Relaxed structures: Ti2TaGe

Films of Ti2TaGe with (110) faces were cut to different thicknesses. Each has the bulk's composition, and bare surfaces. Indices refer to the conventional cell of the ordered crystal (P4/mmm). The in-plane lattice was held at the bulk's, and all atoms relaxed.

Ti2TaGe (P4/mmm), relaxed in PBEsol:
{"group": "P4/mmm", "cell": {"a": 3.311, "c": 5.809}, "sites": [["Ge", "1d", 0.5, 0.5, 0.5], ["Ta", "1c", 0.5, 0.5, 0], ["Ti", "2g", 0, 0, 0.2613]]}

Ti2TaGe (P4/mmm), relaxed in r2SCAN+SOC:
{"group": "P4/mmm", "cell": {"a": 3.332, "c": 5.879}, "sites": [["Ge", "1d", 0.5, 0.5, 0.5], ["Ta", "1c", 0.5, 0.5, 0], ["Ti", "2g", 0, 0, 0.2611]]}

The (110) surface of Ti2TaGe (P4/mmm), 4.7 Å film, relaxed in r2SCAN:
8
Lattice="5.8724 0 0 0 4.7185 0 0 0 15.3415" pbc="T T F"
Ge 2.936 0 6.25
Ta 0 0 6.541
Ti 1.511 2.359 6.608
Ti 4.362 2.359 6.608
Ti 1.511 0 8.734
Ti 4.362 0 8.734
Ta 0 2.359 8.801
Ge 2.936 2.359 9.091

The (110) surface of Ti2TaGe (P4/mmm), 4.7 Å film, relaxed in PBEsol:
8
Lattice="5.8087 0 0 0 4.6826 0 0 0 15.3415" pbc="T T F"
Ge 2.904 0 6.28
Ta 0 0 6.617
Ti 1.518 2.341 6.593
Ti 4.29 2.341 6.593
Ti 1.518 0 8.749
Ti 4.29 0 8.749
Ta 0 2.341 8.724
Ge 2.904 2.341 9.061

The (110) surface of Ti2TaGe (P4/mmm), 4.7 Å film, relaxed in r2SCAN+SOC:
8
Lattice="5.8785 0 0 0 4.7127 0 0 0 15.3415" pbc="T T F"
Ge 2.939 0 6.253
Ta 0 0 6.552
Ti 1.517 2.356 6.601
Ti 4.361 2.356 6.601
Ti 1.517 0 8.74
Ti 4.361 0 8.74
Ta 0 2.356 8.79
Ge 2.939 2.356 9.089

The (110) surface of Ti2TaGe (P4/mmm), 7.0 Å film, relaxed in r2SCAN:
12
Lattice="5.8724 0 0 0 4.7185 0 0 0 17.6829" pbc="T T F"
Ge 2.936 0 6.218
Ta 0 0 6.575
Ti 1.515 2.359 6.57
Ti 4.358 2.359 6.57
Ti 1.519 0 8.841
Ti 4.353 0 8.841
Ta 0 2.359 8.841
Ge 2.936 2.359 8.841
Ta 0 0 11.108
Ti 1.515 2.359 11.113
Ti 4.358 2.359 11.113
Ge 2.936 0 11.465

The (110) surface of Ti2TaGe (P4/mmm), 7.0 Å film, relaxed in PBEsol:
12
Lattice="5.8087 0 0 0 4.6826 0 0 0 17.6829" pbc="T T F"
Ge 2.904 0 6.252
Ta 0 0 6.61
Ti 1.499 2.341 6.582
Ti 4.31 2.341 6.582
Ti 1.51 0 8.841
Ti 4.299 0 8.841
Ta 0 2.341 8.841
Ge 2.904 2.341 8.841
Ta 0 0 11.073
Ti 1.499 2.341 11.1
Ti 4.31 2.341 11.1
Ge 2.904 0 11.431

The (110) surface of Ti2TaGe (P4/mmm), 7.0 Å film, relaxed in r2SCAN+SOC:
12
Lattice="5.8785 0 0 0 4.7127 0 0 0 17.6829" pbc="T T F"
Ge 2.939 0 6.218
Ta 0 0 6.581
Ti 1.516 2.356 6.567
Ti 4.362 2.356 6.567
Ti 1.525 0 8.841
Ti 4.353 0 8.841
Ta 0 2.356 8.841
Ge 2.939 2.356 8.841
Ta 0 0 11.102
Ti 1.516 2.356 11.116
Ti 4.362 2.356 11.116
Ge 2.939 0 11.465

The (110) surface of Ti2TaGe (P4/mmm), 9.4 Å film, relaxed in r2SCAN:
16
Lattice="5.8724 0 0 0 4.7185 0 0 0 20.0244" pbc="T T F"
Ge 2.936 0 6.203
Ta 0 0 6.576
Ti 1.528 2.359 6.569
Ti 4.345 2.359 6.569
Ti 1.531 0 8.82
Ti 4.342 0 8.82
Ge 2.936 2.359 8.843
Ta 0 2.359 8.861
Ta 0 0 11.164
Ge 2.936 0 11.181
Ti 1.531 2.359 11.205
Ti 4.342 2.359 11.205
Ta 0 2.359 13.449
Ti 1.528 0 13.455
Ti 4.345 0 13.455
Ge 2.936 2.359 13.821

The (110) surface of Ti2TaGe (P4/mmm), 9.4 Å film, relaxed in PBEsol:
16
Lattice="5.8087 0 0 0 4.6826 0 0 0 20.0244" pbc="T T F"
Ge 2.904 0 6.248
Ta 0 0 6.624
Ti 1.509 2.341 6.59
Ti 4.3 2.341 6.59
Ti 1.518 0 8.833
Ti 4.291 0 8.833
Ge 2.904 2.341 8.847
Ta 0 2.341 8.867
Ta 0 0 11.158
Ge 2.904 0 11.177
Ti 1.518 2.341 11.191
Ti 4.291 2.341 11.191
Ti 1.509 0 13.434
Ti 4.3 0 13.434
Ta 0 2.341 13.401
Ge 2.904 2.341 13.777

The (110) surface of Ti2TaGe (P4/mmm), 9.4 Å film, relaxed in r2SCAN+SOC:
16
Lattice="5.8785 0 0 0 4.7127 0 0 0 20.0244" pbc="T T F"
Ge 2.939 0 6.202
Ta 0 0 6.584
Ti 1.529 2.356 6.568
Ti 4.35 2.356 6.568
Ti 1.536 0 8.821
Ti 4.343 0 8.821
Ge 2.939 2.356 8.841
Ta 0 2.356 8.86
Ta 0 0 11.165
Ge 2.939 0 11.183
Ti 1.536 2.356 11.203
Ti 4.343 2.356 11.203
Ta 0 2.356 13.44
Ti 1.529 0 13.457
Ti 4.35 0 13.457
Ge 2.939 2.356 13.822

The (110) surface of Ti2TaGe (P4/mmm), 11.7 Å film, relaxed in r2SCAN:
20
Lattice="5.8724 0 0 0 4.7185 0 0 0 22.3659" pbc="T T F"
Ge 2.936 0 6.191
Ta 0 0 6.56
Ti 1.526 2.359 6.557
Ti 4.347 2.359 6.557
Ti 1.531 0 8.805
Ti 4.341 0 8.805
Ge 2.936 2.359 8.826
Ta 0 2.359 8.858
Ta 0 0 11.183
Ge 2.936 0 11.183
Ti 1.537 2.359 11.183
Ti 4.335 2.359 11.183
Ta 0 2.359 13.508
Ge 2.936 2.359 13.539
Ti 1.531 0 13.561
Ti 4.341 0 13.561
Ta 0 0 15.806
Ti 1.526 2.359 15.808
Ti 4.347 2.359 15.808
Ge 2.936 0 16.175

The (110) surface of Ti2TaGe (P4/mmm), 11.7 Å film, relaxed in PBEsol:
20
Lattice="5.8087 0 0 0 4.6826 0 0 0 22.3659" pbc="T T F"
Ge 2.904 0 6.247
Ta 0 0 6.626
Ti 1.51 2.341 6.587
Ti 4.299 2.341 6.587
Ti 1.521 0 8.831
Ti 4.287 0 8.831
Ge 2.904 2.341 8.843
Ta 0 2.341 8.869
Ta 0 0 11.183
Ge 2.904 0 11.183
Ti 1.521 2.341 11.183
Ti 4.288 2.341 11.183
Ti 1.521 0 13.535
Ti 4.287 0 13.535
Ta 0 2.341 13.497
Ge 2.904 2.341 13.522
Ta 0 0 15.74
Ti 1.51 2.341 15.779
Ti 4.299 2.341 15.779
Ge 2.904 0 16.118

The (110) surface of Ti2TaGe (P4/mmm), 11.7 Å film, relaxed in r2SCAN+SOC:
20
Lattice="5.8785 0 0 0 4.7127 0 0 0 22.3659" pbc="T T F"
Ge 2.939 0 6.193
Ta 0 0 6.573
Ti 1.528 2.356 6.558
Ti 4.35 2.356 6.558
Ti 1.537 0 8.81
Ti 4.342 0 8.81
Ge 2.939 2.356 8.827
Ta 0 2.356 8.856
Ta 0 0 11.183
Ge 2.939 0 11.183
Ti 1.539 2.356 11.183
Ti 4.339 2.356 11.183
Ta 0 2.356 13.51
Ge 2.939 2.356 13.539
Ti 1.537 0 13.556
Ti 4.342 0 13.556
Ta 0 0 15.792
Ti 1.528 2.356 15.808
Ti 4.35 2.356 15.808
Ge 2.939 0 16.173
